Relaxed structures: La2ScAlO6

In La2ScAlO6, every Sc atom was replaced by Y, Lu or Bi. Each began in the structure of La2ScAlO6, and the atoms and the lattice relaxed within its symmetry.

La2ScAlO6 (P-6m2), unstable to distortion according to a learned potential, relaxed in r2SCAN (VASP):
{"group": "P-6m2", "cell": {"a": 3.742, "c": 11.813}, "sites": [["Al", "1f", "2/3", "1/3", 0.5], ["La", "2g", 0, 0, 0.2626], ["O", "1a", 0, 0, 0], ["O", "1b", 0, 0, 0.5], ["O", "2h", "1/3", "2/3", 0.1724], ["O", "2i", "2/3", "1/3", 0.3515], ["Sc", "1c", "1/3", "2/3", 0]]}

La2YAlO6 (P-6m2), unstable to distortion according to a learned potential, relaxed in PBE (VASP):
{"group": "P-6m2", "cell": {"a": 3.827, "c": 12.129}, "sites": [["Al", "1f", "2/3", "1/3", 0.5], ["La", "2g", 0, 0, 0.2716], ["O", "1a", 0, 0, 0], ["O", "1b", 0, 0, 0.5], ["O", "2h", "1/3", "2/3", 0.184], ["O", "2i", "2/3", "1/3", 0.3549], ["Y", "1c", "1/3", "2/3", 0]]}

La2LuAlO6 (P-6m2), unstable to distortion according to a learned potential, relaxed in PBE (VASP):
{"group": "P-6m2", "cell": {"a": 3.801, "c": 12.1}, "sites": [["Al", "1f", "2/3", "1/3", 0.5], ["La", "2g", 0, 0, 0.2694], ["Lu", "1c", "1/3", "2/3", 0], ["O", "1a", 0, 0, 0], ["O", "1b", 0, 0, 0.5], ["O", "2h", "1/3", "2/3", 0.1811], ["O", "2i", "2/3", "1/3", 0.3542]]}

La2YAlO6 (P-6m2), held on the lattice of La2ScAlO6, relaxed in r2SCAN (VASP):
{"group": "P-6m2", "cell": {"a": 3.742, "c": 11.814}, "sites": [["Al", "1f", "2/3", "1/3", 0.5], ["La", "2g", 0, 0, 0.2702], ["O", "1a", 0, 0, 0], ["O", "1b", 0, 0, 0.5], ["O", "2h", "1/3", "2/3", 0.1838], ["O", "2i", "2/3", "1/3", 0.354], ["Y", "1c", "1/3", "2/3", 0]]}

La2YAlO6 (P-6m2), held on the lattice of La2ScAlO6, relaxed in PBE (VASP):
{"group": "P-6m2", "cell": {"a": 3.761, "c": 11.87}, "sites": [["Al", "1f", "2/3", "1/3", 0.5], ["La", "2g", 0, 0, 0.2701], ["O", "1a", 0, 0, 0], ["O", "1b", 0, 0, 0.5], ["O", "2h", "1/3", "2/3", 0.1839], ["O", "2i", "2/3", "1/3", 0.3534], ["Y", "1c", "1/3", "2/3", 0]]}
